Crystal record: LaTiIr2Ga (I-4m2)

The starting structure is a calculated one from the Alexandria database (agm005017516).

Structure relaxed by r2SCAN in our DFT code. Relaxed separately: the hybrid HSE06 (our DFT code).

Computing times, on virtual CPUs of a shared AMD EPYC server
Method | k-points | One run
r2SCAN (our DFT code) | 9×9×9 | 54 s on 1 CPU
MS-PBEl (VASP) | 9×9×9 | not given
r2SCAN+SOC (our DFT code) | 9×9×9 | 95 s on 1 CPU
HSE06 (our DFT code) | 7×7×7 | 49 s on 4 CPUs
HISS (our DFT code) | 7×7×7 | 53 s on 4 CPUs
PBEsol+DMFT (w2dynamics) | 10×10×10 | not given
One run is the wall time to compute the 5-atom cell from scratch, at fixed geometry with those k-points, plus any analysis of its bands, orbitals and charges, which differs between methods. DMFT's k-points and times are for primitive cells, which can have fewer atoms, and one run covers its bands and all the iterations of its loop.

The plasma energy is the unscreened one, from the bands' slopes on the Fermi surface, which was sampled on a fine grid of its own, and not on the k-mesh. It is not the plasmon's energy, which is shifted by transitions between bands. Among metals that have been measured, Drude fits to optical data mostly come within 10% of such values for simple and noble metals. They are up to about 40% lower for transition metals and their compounds, and lower still for strongly correlated ones. The mean over directions is a root mean square, and can be far from the value in any one direction: here the values in the basal plane and along c differ by a factor of up to 1.6. Spin-orbit coupling can matter with Ir: in tests on metals with 5d elements, it lowered the plasma energy by 5% typically and 17% at most. The resistivity is only the part that phonons cause in a perfect, ordered crystal, by the Boltzmann equation with harmonic phonons and no thermal expansion. In tests, half of 74 compounds measured 1.1 to 2 times r2SCAN's value, or 1.2 to 2.1 times PBEsol's, in part from their defects. A quarter measured more, carbides often several times as much, and a few about a third less than was computed. Spin-orbit coupling is left out, and can matter with Ir: in tests with Ta, W, Re, Ir and Pt, leaving it out put the resistivity 4 to 36% low. With a mean free path under about 3 nm a real metal's resistivity begins to saturate. That is left out, and may be why PBEsol puts titanium's and vanadium's about 25% high. Vanadium's is 60% high in r2SCAN, which makes its coupling too strong. The mean over directions is the inverse of the mean conductivity, and is near a polycrystal's value. HSE06 tends to make a metal's bands too wide and its moments too large, so a GGA is often nearer to measurement.

{"space_group": "I-4m2 (No. 119)", "abc_angstrom": [4.091, 4.091, 11.54], "angles": [90, 90, 90], "sites": [["Ti", "2d", 0.5, 0, 0.25], ["Ga", "2c", 0, 0.5, 0.25], ["La", "2a", 0, 0, 0], ["Ir", "4e", 0, 0, 0.3848]]}

Method | Formation energy (eV/atom) | Volume per atom (Å³) | Resistivity from phonons at 300 K (mean over directions), in μΩ cm | Drude plasma energy (mean over directions), in eV
r2SCAN | −0.867 | 19.31 | 58.9 | 3.63
HSE06 | −0.884 | 19.19 | n/a | n/a

It has no band gap in r2SCAN. It has none in HSE06 or HISS either. Dynamical mean-field theory (PBEsol+DMFT in w2dynamics; U = 3.7 eV and J = 0.57 eV on Ti d; no 4f states) describes the paramagnet at 600 K. Such results depend on U and J. The paramagnet is a Fermi liquid. It has a mass enhancement of 1.1 and no large unscreened d moment.

At 0 K, r2SCAN finds no imaginary vibration in a supercell of 320 atoms.